Relaxed structures: Pd3AgCu2

In Pd3AgCu2, every Pd atom was replaced by Zn, Ru or Au. Each began in the structure of Pd3AgCu2, and the atoms and the lattice relaxed within its symmetry.

Pd3AgCu2 (P4/mmm), relaxed in LDA (VASP):
{"group": "P4/mmm", "cell": {"a": 2.893, "c": 9.655}, "sites": [["Ag", "1d", 0.5, 0.5, 0.5], ["Cu", "2h", 0.5, 0.5, 0.1557], ["Pd", "1a", 0, 0, 0], ["Pd", "2g", 0, 0, 0.3102]]}

Pd3AgCu2 (P4/mmm), relaxed in SG4 (VASP):
{"group": "P4/mmm", "cell": {"a": 2.928, "c": 9.708}, "sites": [["Ag", "1d", 0.5, 0.5, 0.5], ["Cu", "2h", 0.5, 0.5, 0.1556], ["Pd", "1a", 0, 0, 0], ["Pd", "2g", 0, 0, 0.3102]]}

Pd3AgCu2 (P4/mmm), relaxed in HSE06 (our DFT code):
{"group": "P4/mmm", "cell": {"a": 3.011, "c": 9.571}, "sites": [["Ag", "1d", 0.5, 0.5, 0.5], ["Cu", "2h", 0.5, 0.5, 0.1555], ["Pd", "1a", 0, 0, 0], ["Pd", "2g", 0, 0, 0.3101]]}

Pd3AgCu2 (P4/mmm), relaxed in HISS+SOC (our DFT code):
{"group": "P4/mmm", "cell": {"a": 3.016, "c": 9.535}, "sites": [["Ag", "1d", 0.5, 0.5, 0.5], ["Cu", "2h", 0.5, 0.5, 0.1555], ["Pd", "1a", 0, 0, 0], ["Pd", "2g", 0, 0, 0.3104]]}

Zn3AgCu2 (P4/mmm), relaxed in SG4 (VASP):
{"group": "P4/mmm", "cell": {"a": 2.824, "c": 10.028}, "sites": [["Ag", "1d", 0.5, 0.5, 0.5], ["Cu", "2h", 0.5, 0.5, 0.1547], ["Zn", "1a", 0, 0, 0], ["Zn", "2g", 0, 0, 0.3108]]}

Zn3AgCu2 (P4/mmm), relaxed in HSE06 (our DFT code) (doubtful: it relaxed to a cell whose proportions differ from the given one's by over 8%):
{"group": "P4/mmm", "cell": {"a": 2.964, "c": 9.576}, "sites": [["Ag", "1d", 0.5, 0.5, 0.5], ["Cu", "2h", 0.5, 0.5, 0.1546], ["Zn", "1a", 0, 0, 0], ["Zn", "2g", 0, 0, 0.311]]}

Zn3AgCu2 (P4/mmm), relaxed in HISS+SOC (our DFT code) (doubtful: it relaxed to a cell whose proportions differ from the given one's by over 8%):
{"group": "P4/mmm", "cell": {"a": 2.955, "c": 9.529}, "sites": [["Ag", "1d", 0.5, 0.5, 0.5], ["Cu", "2h", 0.5, 0.5, 0.1548], ["Zn", "1a", 0, 0, 0], ["Zn", "2g", 0, 0, 0.3111]]}

Ru3AgCu2 (P4/mmm), relaxed in PBEsol (our DFT code):
{"group": "P4/mmm", "cell": {"a": 2.573, "c": 12.108}, "sites": [["Ag", "1d", 0.5, 0.5, 0.5], ["Cu", "2h", 0.5, 0.5, 0.1578], ["Ru", "1a", 0, 0, 0], ["Ru", "2g", 0, 0, 0.3158]]}

Ru3AgCu2 (P4/mmm), relaxed in SG4 (VASP):
{"group": "P4/mmm", "cell": {"a": 2.572, "c": 12.123}, "sites": [["Ag", "1d", 0.5, 0.5, 0.5], ["Cu", "2h", 0.5, 0.5, 0.1582], ["Ru", "1a", 0, 0, 0], ["Ru", "2g", 0, 0, 0.3165]]}

Ru3AgCu2 (P4/mmm), relaxed in r2SCAN+SOC (our DFT code):
{"group": "P4/mmm", "cell": {"a": 2.575, "c": 12.305}, "sites": [["Ag", "1d", 0.5, 0.5, 0.5], ["Cu", "2h", 0.5, 0.5, 0.1573], ["Ru", "1a", 0, 0, 0], ["Ru", "2g", 0, 0, 0.3148]]}

Ru3AgCu2 (P4/mmm), relaxed in HSE06 (our DFT code):
{"group": "P4/mmm", "cell": {"a": 2.55, "c": 12.546}, "sites": [["Ag", "1d", 0.5, 0.5, 0.5], ["Cu", "2h", 0.5, 0.5, 0.1581], ["Ru", "1a", 0, 0, 0], ["Ru", "2g", 0, 0, 0.3162]]}

Ru3AgCu2 (P4/mmm), relaxed in HISS+SOC (our DFT code):
{"group": "P4/mmm", "cell": {"a": 2.54, "c": 12.617}, "sites": [["Ag", "1d", 0.5, 0.5, 0.5], ["Cu", "2h", 0.5, 0.5, 0.1581], ["Ru", "1a", 0, 0, 0], ["Ru", "2g", 0, 0, 0.3163]]}

Au3AgCu2 (P4/mmm), relaxed in LDA (VASP):
{"group": "P4/mmm", "cell": {"a": 2.832, "c": 10.975}, "sites": [["Ag", "1d", 0.5, 0.5, 0.5], ["Au", "1a", 0, 0, 0], ["Au", "2g", 0, 0, 0.3141], ["Cu", "2h", 0.5, 0.5, 0.1577]]}

Au3AgCu2 (P4/mmm), relaxed in SG4 (VASP):
{"group": "P4/mmm", "cell": {"a": 2.848, "c": 11.113}, "sites": [["Ag", "1d", 0.5, 0.5, 0.5], ["Au", "1a", 0, 0, 0], ["Au", "2g", 0, 0, 0.3144], ["Cu", "2h", 0.5, 0.5, 0.1578]]}

Au3AgCu2 (P4/mmm), relaxed in r2SCAN+SOC (our DFT code):
{"group": "P4/mmm", "cell": {"a": 2.87, "c": 11.202}, "sites": [["Ag", "1d", 0.5, 0.5, 0.5], ["Au", "1a", 0, 0, 0], ["Au", "2g", 0, 0, 0.3123], ["Cu", "2h", 0.5, 0.5, 0.1568]]}

Au3AgCu2 (P4/mmm), relaxed in HSE06 (our DFT code):
{"group": "P4/mmm", "cell": {"a": 2.921, "c": 11.071}, "sites": [["Ag", "1d", 0.5, 0.5, 0.5], ["Au", "1a", 0, 0, 0], ["Au", "2g", 0, 0, 0.3131], ["Cu", "2h", 0.5, 0.5, 0.1571]]}

Au3AgCu2 (P4/mmm), relaxed in HISS+SOC (our DFT code) (doubtful: it relaxed to a cell whose proportions differ from the given one's by over 8%):
{"group": "P4/mmm", "cell": {"a": 2.813, "c": 11.778}, "sites": [["Ag", "1d", 0.5, 0.5, 0.5], ["Au", "1a", 0, 0, 0], ["Au", "2g", 0, 0, 0.3148], ["Cu", "2h", 0.5, 0.5, 0.1577]]}

Au3AgCu2 (P4/mmm), held on the lattice of Pd3AgCu2, relaxed in r2SCAN (our DFT code):
{"group": "P4/mmm", "cell": {"a": 2.964, "c": 9.696}, "sites": [["Ag", "1d", 0.5, 0.5, 0.5], ["Au", "1a", 0, 0, 0], ["Au", "2g", 0, 0, 0.3113], ["Cu", "2h", 0.5, 0.5, 0.1564]]}

Au3AgCu2 (P4/mmm), held on the lattice of Pd3AgCu2, relaxed in PBEsol (our DFT code):
{"group": "P4/mmm", "cell": {"a": 2.929, "c": 9.695}, "sites": [["Ag", "1d", 0.5, 0.5, 0.5], ["Au", "1a", 0, 0, 0], ["Au", "2g", 0, 0, 0.3124], ["Cu", "2h", 0.5, 0.5, 0.157]]}

Au3AgCu2 (P4/mmm), held on the lattice of Pd3AgCu2, relaxed in SG4 (VASP):
{"group": "P4/mmm", "cell": {"a": 2.928, "c": 9.713}, "sites": [["Ag", "1d", 0.5, 0.5, 0.5], ["Au", "1a", 0, 0, 0], ["Au", "2g", 0, 0, 0.3127], ["Cu", "2h", 0.5, 0.5, 0.1571]]}

Au3AgCu2 (P4/mmm), held on the lattice of Pd3AgCu2, relaxed in r2SCAN+SOC (our DFT code):
{"group": "P4/mmm", "cell": {"a": 2.964, "c": 9.699}, "sites": [["Ag", "1d", 0.5, 0.5, 0.5], ["Au", "1a", 0, 0, 0], ["Au", "2g", 0, 0, 0.3108], ["Cu", "2h", 0.5, 0.5, 0.1563]]}

Au3AgCu2 (P4/mmm), held on the lattice of Pd3AgCu2, relaxed in HSE06 (our DFT code):
{"group": "P4/mmm", "cell": {"a": 3.011, "c": 9.57}, "sites": [["Ag", "1d", 0.5, 0.5, 0.5], ["Au", "1a", 0, 0, 0], ["Au", "2g", 0, 0, 0.3124], ["Cu", "2h", 0.5, 0.5, 0.157]]}

Au3AgCu2 (P4/mmm), held on the lattice of Pd3AgCu2, relaxed in HISS+SOC (our DFT code):
{"group": "P4/mmm", "cell": {"a": 3.016, "c": 9.535}, "sites": [["Ag", "1d", 0.5, 0.5, 0.5], ["Au", "1a", 0, 0, 0], ["Au", "2g", 0, 0, 0.3121], ["Cu", "2h", 0.5, 0.5, 0.1568]]}
